Relaxed structures: AgGaSe2

In AgGaSe2, every Se atom was replaced by S or Te. Each began in the structure of AgGaSe2, and the atoms and the lattice relaxed within its symmetry.

AgGaS2 (I-42d), relaxed in LDA (CP2K):
{"group": "I-42d", "cell": {"a": 5.599, "c": 10.449}, "sites": [["Ag", "4a", 0, 0, 0], ["Ga", "4b", 0, 0, 0.5], ["S", "8d", 0.2196, 0.75, 0.625]]}

AgGaS2 (I-42d), held on the lattice of AgGaSe2, relaxed in r2SCAN (VASP):
{"group": "I-42d", "cell": {"a": 6.009, "c": 11.013}, "sites": [["Ag", "4a", 0, 0, 0], ["Ga", "4b", 0, 0, 0.5], ["S", "8d", 0.2017, 0.75, 0.625]]}

AgGaS2 (I-42d), held on the lattice of AgGaSe2, relaxed in PBEsol (GPAW):
{"group": "I-42d", "cell": {"a": 5.924, "c": 11.149}, "sites": [["Ag", "4a", 0, 0, 0], ["Ga", "4b", 0, 0, 0.5], ["S", "8d", 0.2134, 0.75, 0.625]]}

AgGaS2 (I-42d), held on the lattice of AgGaSe2, relaxed in LDA (CP2K):
{"group": "I-42d", "cell": {"a": 5.864, "c": 11.064}, "sites": [["Ag", "4a", 0, 0, 0], ["Ga", "4b", 0, 0, 0.5], ["S", "8d", 0.2137, 0.75, 0.625]]}
